Crystal record: Hf4ZnGaC2 (P-6m2)

Hf4ZnGaC2 was built from Hf4ZnGaN2 (P-6m2) by replacing N by C.

Structure relaxed by PBEsol in our DFT code. Relaxed separately: the hybrid HSE06 (our DFT code) and the machine-learned potential SevenNet-0.

Computing times, on virtual CPUs of a shared AMD EPYC server
Method | k-points | One run
PBEsol (our DFT code) | 13×13×3 | 47 s on 1 CPU
TPSS (VASP) | 13×13×3 | not given
HSE06 (our DFT code) | 11×11×3 | 55 s on 8 CPUs
SevenNet-0 | n/a | under 1 s on 1 CPU
One run is the wall time to compute the 8-atom cell from scratch, at fixed geometry with those k-points, plus any analysis of its bands, orbitals and charges, which differs between methods.

The formation energy's elemental references include diamond-cubic C. The resistivity is only the part that phonons cause in a perfect, ordered crystal, by the Boltzmann equation with harmonic phonons and no thermal expansion. In tests, half of 74 compounds measured 1.1 to 2 times r2SCAN's value, or 1.2 to 2.1 times PBEsol's, in part from their defects. A quarter measured more, carbides often several times as much, and a few about a third less than was computed. Spin-orbit coupling is left out, and can matter with Hf: in tests with Ta, W, Re, Ir and Pt, leaving it out put the resistivity 4 to 36% low. The mean over directions is the inverse of the mean conductivity, and is near a polycrystal's value. HSE06 tends to make a metal's bands too wide and its moments too large, so a GGA is often nearer to measurement.

Property | PBEsol | HSE06 | SevenNet-0
Formation energy (eV/atom) | −0.689 | −0.739 | −0.710
Volume per atom (Å³) | 15.94 | 16.46 | 16.67
Resistivity from phonons at 300 K (mean over directions), in μΩ cm | 40.1 | n/a | n/a
Bulk modulus (GPa) | 141 | n/a | 119

It has no band gap in PBEsol, and the states at the Fermi level are mainly Hf d. It has none in HSE06 either.

At 0 K, PBEsol finds no imaginary vibration in a supercell of 400 atoms.

{"space_group": "P-6m2 (No. 187)", "abc_angstrom": [3.243, 3.243, 13.995], "angles": [90, 90, 120], "sites": [["C", "2h", 0.3333, 0.6667, 0.2515], ["Zn", "1e", 0.6667, 0.3333, 0], ["Ga", "1b", 0, 0, 0.5], ["Hf", "2i", 0.6667, 0.3333, 0.3403], ["Hf", "2g", 0, 0, 0.1618]]}